Ni2Pb3O8 (C2)

The starting structure is that of Pb3V2O8 (C2), with V replaced by Ni.

Method
VASP relaxed the atoms and the lattice in PBE+U, with PBE PAW potentials (O, Ni_pv, Pb_d), a 520 eV cutoff, Gaussian smearing of 0.05 eV, U = 6.2 eV on Ni d and 4×4×4 k-points along the computed cell's own vectors. r2SCAN was run once at that geometry, with no U, from the same starting spins. The spins are collinear and spin–orbit coupling is left out, so no moment has an orbital part. An atom's moment is the part within a sphere round it, so the atoms' moments needn't add up to the cell's. In a test, such moments on V to Ni lay typically 0.2 to 0.4 μB from measured ordered moments. In a test, a search of spin orders like the one below ended with antiparallel spins for three in four known antiferromagnets, and with parallel ones for seven in eight ferromagnets.

Computing times, on virtual CPUs of a shared Intel Xeon server
Method | k-points | Work | Runs | Total CPU time
PBE+U (VASP) | 4×4×4 | 1 cell of 13 atoms, relaxed | 11 | 3.5 h
r2SCAN (VASP) | 4×4×4 | 1 cell of 13 atoms, fixed geometry | 1 | 26 min
A total includes any relaxation, mostly from another method's geometry, and further runs for band edges, spin states, other properties or references, whose cells and meshes can differ.

The atoms moved far, or the cell changed much in shape, as it relaxed. So its bonds may not be those of the starting structure. In a metal, r2SCAN tends to overstate moments. The PBE+U formation energy is against the pure elements, each relaxed by the same method but with no U on Ni. It includes the fitted corrections of Wang et al. (2021) that the Materials Project uses: −0.687 eV for each O and −2.541 eV for each Ni. In a test on known compounds, such values lay typically 0.05 eV per atom from measured enthalpies, and over 0.18 in one case of ten. It doesn't show whether the crystal is stable against other compounds.

Structure
The crystal is monoclinic (C2). Its 13-atom cell in POSCAR format:
Ni2Pb3O8
1.0
4.4525 -3.3729 0.9011
4.4525 3.3729 0.9011
-1.8929 0 5.306
O Ni Pb
8 2 3
Direct
0.2951 0.0872 0.8884
0.9128 0.7049 0.1116
0.1264 0.2785 0.3207
0.7215 0.8736 0.6793
0.4235 0.7253 0.2374
0.7602 0.3634 0.7631
0.6366 0.2398 0.2369
0.2747 0.5765 0.7626
0.2771 0.4438 0.0852
0.5562 0.7229 0.9148
0.7855 0.5566 0.4159
0.4434 0.2145 0.5841
0.9637 0.0363 0

Spin moments in μB, in the same order of atoms:
PBE+U: −0.01 0.01 0.02 −0.02 −0.01 −0.03 0.03 0.01 1.76 −1.76 0.00 0.00 0.00
r2SCAN: −0.01 0.01 0.05 −0.05 −0.01 −0.07 0.07 0.01 1.63 −1.63 0.00 0.00 0.00

Results
Net spin moment of the 13-atom cell: PBE+U gives 0.00 μB, r2SCAN gives 0.00 μB
Formation energy: PBE+U gives −1.111 eV/atom
Volume: PBE+U gives 13.14 Å³ per atom

In PBE+U the state given has antiparallel spins that cancel, and no gap or one of under 0.1 eV. Its spins started with sizes of 3 μB on Ni. The crystal was first relaxed from a start with parallel spins, and two other patterns of signs were then tried at that geometry. The lower lay 3 meV per atom of Ni below the first state, so it was relaxed in its turn and is the one given. The first had parallel spins, with a net moment of 3.91 μB for this cell. So small a difference leaves the true order open. The relaxation kept the symmetry of the atoms and their starting spins. Any distortions of under 0.02 Å were then averaged out.